Relaxed structures: MgZn2O3

In MgZn2O3, every Mg atom was replaced by Cu, Cd or Sn. Each began in the structure of MgZn2O3, and the atoms and the lattice relaxed within its symmetry.

CdZn2O3 (P63mc), relaxed in PBE (VASP):
{"group": "P6_3mc", "cell": {"a": 3.383, "c": 16.762}, "sites": [["Cd", "2b", "1/3", "2/3", 0.6631], ["O", "2b", "1/3", "2/3", 0.2207], ["O", "2b", "1/3", "2/3", 0.5296], ["O", "2b", "1/3", "2/3", 0.8745], ["Zn", "2b", "1/3", "2/3", 0.3384], ["Zn", "2b", "1/3", "2/3", 0.9933]]}

SnZn2O3 (P63mc), unstable to distortion according to a learned potential, relaxed in PBE (VASP):
{"group": "P6_3mc", "cell": {"a": 3.354, "c": 17.933}, "sites": [["O", "2b", "1/3", "2/3", 0.2303], ["O", "2b", "1/3", "2/3", 0.5144], ["O", "2b", "1/3", "2/3", 0.8724], ["Sn", "2b", "1/3", "2/3", 0.6653], ["Zn", "2b", "1/3", "2/3", 0.3482], ["Zn", "2b", "1/3", "2/3", 0.9891]]}

CdZn2O3 (P63mc), held on the lattice of MgZn2O3, relaxed in PBE (VASP):
{"group": "P6_3mc", "cell": {"a": 3.295, "c": 15.732}, "sites": [["Cd", "2b", "1/3", "2/3", 0.663], ["O", "2b", "1/3", "2/3", 0.2206], ["O", "2b", "1/3", "2/3", 0.5261], ["O", "2b", "1/3", "2/3", 0.8726], ["Zn", "2b", "1/3", "2/3", 0.3419], ["Zn", "2b", "1/3", "2/3", 0.9955]]}
